Computed properties of Zr2P2S (I4/mmm)

Zr2P2S was derived from Hf2N2O (C2/m) by replacing O by S, then replacing Hf by Zr, then replacing N by P.

We optimised the atoms and lattice with plane-wave r2SCAN in our DFT code, keeping the symmetry. For comparison we relaxed it with PBEsol (our DFT code) and the machine-learned potential PET-MAD-S 1.6.

Computing times, on virtual CPUs of a shared AMD EPYC server
Method | k-points | One run
r2SCAN (our DFT code) | 9×9×9 | 37 s on 1 CPU
r2SCAN (VASP) | 9×9×9 | not given
PBEsol (our DFT code) | 9×9×9 | 27 s on 1 CPU
mTASK (VASP) | 9×9×9 | not given
rSCAN (VASP) | 9×9×9 | not given
HSE06 (our DFT code) | 5×5×5 | 27 s on 2 CPUs
HSE12 (our DFT code) | 5×5×5 | 30 s on 2 CPUs
PET-MAD-S 1.6 | n/a | under 1 s on 1 CPU
One run is the wall time to compute the 5-atom cell from scratch, at fixed geometry with those k-points, plus any analysis of its bands, orbitals and charges, which differs between methods.

The cell's proportions changed by 33% as it relaxed. A machine-learned potential finds that this structure, once disturbed, distorts and gains at least 50 meV per atom. The formation energy's elemental references include orthorhombic P and the S8 molecule. The density of states is a broadened average over interpolated bands, and can be 20% or more from the value at the Fermi level itself.

The crystal is tetragonal (I4/mmm). Its primitive cell in extended XYZ format, in Å:
5
Lattice="3.5056 3.5066 -0.085 -3.5056 3.5066 0.085 -3.3548 0 6.3004" pbc="T T T"
P -1.677 1.753 3.15
P -1.677 5.26 3.15
S 0 0 0
Zr -3.448 3.507 2.469
Zr 0.093 3.507 3.831

At 0 K, PBEsol finds it unstable against strain.

Property | r2SCAN | PBEsol | PET-MAD-S 1.6
Formation energy (eV/atom) | −1.119 | −0.910 | −1.126
Volume per atom (Å³) | 30.58 | 29.45 | 30.90
Density of states at E_F (states/eV per atom) | 0.17 | 0.23 | n/a
Highest phonon at Γ (cm⁻¹) | n/a | 413 | 414

It has no band gap in r2SCAN, and the states at the Fermi level are mainly P p.